Ba2MgSn6 (P-3m1)

The starting structure is a calculated one from the Alexandria database (agm005665390).

r2SCAN: meta-GGA DFT (our DFT code), gave the structure
PBEsol: plane-wave DFT (our DFT code), relaxed for itself
MACE-MPA-0: machine-learned potential, relaxed for itself

Computing times, on virtual CPUs of a shared AMD EPYC server
Method | k-points | One run
r2SCAN (our DFT code) | 6×6×6 | 96 s on 1 CPU
r2SCAN (VASP) | 6×6×6 | not given
PBEsol (our DFT code) | 6×6×6 | 65 s on 1 CPU
v2-sregTM (VASP) | 6×6×6 | not given
r2SCAN+D3(BJ)-ATM (our DFT code) | 6×6×6 | 52 s on 1 CPU
HSE06 (our DFT code) | 6×6×6 | 65 s on 8 CPUs
MACE-MPA-0 | n/a | under 1 s on 1 CPU
One run is the wall time to compute the 9-atom cell from scratch, at fixed geometry with those k-points, plus any analysis of its bands, orbitals and charges, which differs between methods.

The density of states is a broadened average over interpolated bands, and can be 20% or more from the value at the Fermi level itself.

The crystal is trigonal (P-3m1). Its primitive cell in POSCAR format:
Ba2MgSn6
1.0
7.0386 0 0
-3.5193 6.0956 0
0 0 6.3725
Mg Sn Ba
1 6 2
Direct
0 0 0
0.3628 0.1814 0.6623
0.6372 0.8186 0.3377
0.8186 0.1814 0.6623
0.1814 0.8186 0.3377
0.8186 0.6372 0.6623
0.1814 0.3628 0.3377
0.6667 0.3333 0.1582
0.3333 0.6667 0.8418

Property | r2SCAN | PBEsol | MACE-MPA-0
Formation energy (eV/atom) | −0.473 | −0.514 | −0.441
Volume per atom (Å³) | 30.38 | 29.20 | 30.67
Bulk modulus (GPa) | n/a | 42 | 36
Density of states at E_F (states/eV per atom) | 0.42 | 0.46 | n/a
Shear modulus (GPa) | n/a | 17 | 16
Debye temperature from elasticity (K) | n/a | 178 | 174
Highest phonon at Γ (cm⁻¹) | n/a | 223 | 170

It has no band gap in r2SCAN, and the states at the Fermi level are mainly Sn p. It has none in HSE06 either. With 8×8×7 k-points in place of 6×6×6, r2SCAN gives a density of states at E_F of 0.46 states/eV per atom.

At 0 K, PBEsol finds no imaginary vibration at the zone centre.